Relaxed structures: InSiTe3

In InSiTe3, a fraction x of the Si atoms was replaced by Ge. Every composition used one cell of 10 atoms with 2 of these sites, and the atoms and the lattice relaxed.

InSiTe3 (P-31m), relaxed in r2SCAN+rVV10 (VASP):
{"group": "P-31m", "cell": {"a": 7.084, "c": 7.226}, "sites": [["In", "2c", "1/3", "2/3", 0], ["Si", "2e", 0, 0, 0.1599], ["Te", "6k", 0, 0.3387, 0.2627]]}

InSiTe3 (P-31m), relaxed in rev-vdW-DF2 (VASP):
{"group": "P-31m", "cell": {"a": 7.115, "c": 7.111}, "sites": [["In", "2c", "1/3", "2/3", 0], ["Si", "2e", 0, 0, 0.1636], ["Te", "6k", 0, 0.3395, 0.2706]]}

InSiTe3 (P-31m), relaxed in LDA (GPAW):
{"group": "P-31m", "cell": {"a": 6.97, "c": 6.911}, "sites": [["In", "2c", "1/3", "2/3", 0], ["Si", "2e", 0, 0, 0.1663], ["Te", "6k", 0, 0.3419, 0.2731]]}

InSiTe3 (P-31m), relaxed in vdW-DF3-opt1 (Quantum ESPRESSO):
{"group": "P-31m", "cell": {"a": 7.083, "c": 7.075}, "sites": [["In", "2c", "1/3", "2/3", 0], ["Si", "2e", 0, 0, 0.1644], ["Te", "6k", 0, 0.3402, 0.2705]]}

InSiTe3 (P-31m), relaxed in sX-LDA (VASP):
{"group": "P-31m", "cell": {"a": 6.993, "c": 7.101}, "sites": [["In", "2c", "1/3", "2/3", 0], ["Si", "2e", 0, 0, 0.1612], ["Te", "6k", 0, 0.339, 0.2646]]}

InSiTe3 (P-31m), relaxed in vdW-DF-cx (SIESTA):
{"group": "P-31m", "cell": {"a": 7.097, "c": 7.04}, "sites": [["In", "2c", "1/3", "2/3", 0], ["Si", "2e", 0, 0, 0.1654], ["Te", "6k", 0, 0.3411, 0.2733]]}

InGeTe3 (P-31m), relaxed in r2SCAN+rVV10 (VASP):
{"group": "P-31m", "cell": {"a": 7.152, "c": 7.224}, "sites": [["Ge", "2e", 0, 0, 0.1666], ["In", "2c", "1/3", "2/3", 0], ["Te", "6k", 0, 0.3468, 0.264]]}

InGeTe3 (P-31m), relaxed in rev-vdW-DF2 (VASP):
{"group": "P-31m", "cell": {"a": 7.192, "c": 7.124}, "sites": [["Ge", "2e", 0, 0, 0.1708], ["In", "2c", "1/3", "2/3", 0], ["Te", "6k", 0, 0.3483, 0.2715]]}

InGeTe3 (P-31m), relaxed in LDA (GPAW):
{"group": "P-31m", "cell": {"a": 7.035, "c": 6.91}, "sites": [["Ge", "2e", 0, 0, 0.1731], ["In", "2c", "1/3", "2/3", 0], ["Te", "6k", 0, 0.3499, 0.2747]]}

InGeTe3 (P-31m), relaxed in vdW-DF3-opt1 (Quantum ESPRESSO):
{"group": "P-31m", "cell": {"a": 7.151, "c": 7.073}, "sites": [["Ge", "2e", 0, 0, 0.1708], ["In", "2c", "1/3", "2/3", 0], ["Te", "6k", 0, 0.3481, 0.2716]]}

InGeTe3 (P-31m), relaxed in vdW-DF-cx (SIESTA):
{"group": "P-31m", "cell": {"a": 7.178, "c": 7.05}, "sites": [["Ge", "2e", 0, 0, 0.1728], ["In", "2c", "1/3", "2/3", 0], ["Te", "6k", 0, 0.3507, 0.2742]]}
